Relaxed structures: ZrNb2CN2

Films of ZrNb2CN2 with (001) faces were cut to different thicknesses. Each has the bulk's composition, and bare surfaces. Indices refer to the conventional cell of the ordered crystal (I4/mmm). The in-plane lattice was held at the bulk's, and all atoms relaxed.

The (001) surface of ZrNb2CN2 (I4/mmm), 6.7 Å film, relaxed in PBEsol (VASP):
6
Lattice="3.1709 0 0 0 3.1709 0 0 0 17.5329" pbc="T T F"
N 0 0 6.457
Nb 1.585 1.585 6.704
Zr 0 0 8.766
C 1.585 1.585 8.766
Nb 1.585 1.585 10.829
N 0 0 11.076

The (001) surface of ZrNb2CN2 (I4/mmm), 13.3 Å film, relaxed in PBEsol (VASP):
12
Lattice="3.1709 0 0 0 3.1709 0 0 0 24.1928" pbc="T T F"
N 0 0 6.47
Nb 1.585 1.585 6.69
C 1.585 1.585 8.719
Zr 0 0 8.806
Nb 1.585 1.585 10.914
N 0 0 11.061
N 1.585 1.585 13.132
Nb 0 0 13.279
Zr 1.585 1.585 15.386
C 0 0 15.474
Nb 0 0 17.503
N 1.585 1.585 17.722

The (001) surface of ZrNb2CN2 (I4/mmm), 20.0 Å film, relaxed in PBEsol (VASP):
18
Lattice="3.1709 0 0 0 3.1709 0 0 0 30.8527" pbc="T T F"
N 0 0 6.473
Nb 1.585 1.585 6.689
C 1.585 1.585 8.718
Zr 0 0 8.808
Nb 1.585 1.585 10.92
N 0 0 11.049
N 1.585 1.585 13.148
Nb 0 0 13.277
C 0 0 15.426
Zr 1.585 1.585 15.426
Nb 0 0 17.576
N 1.585 1.585 17.705
N 0 0 19.804
Nb 1.585 1.585 19.933
Zr 0 0 22.045
C 1.585 1.585 22.134
Nb 1.585 1.585 24.164
N 0 0 24.38
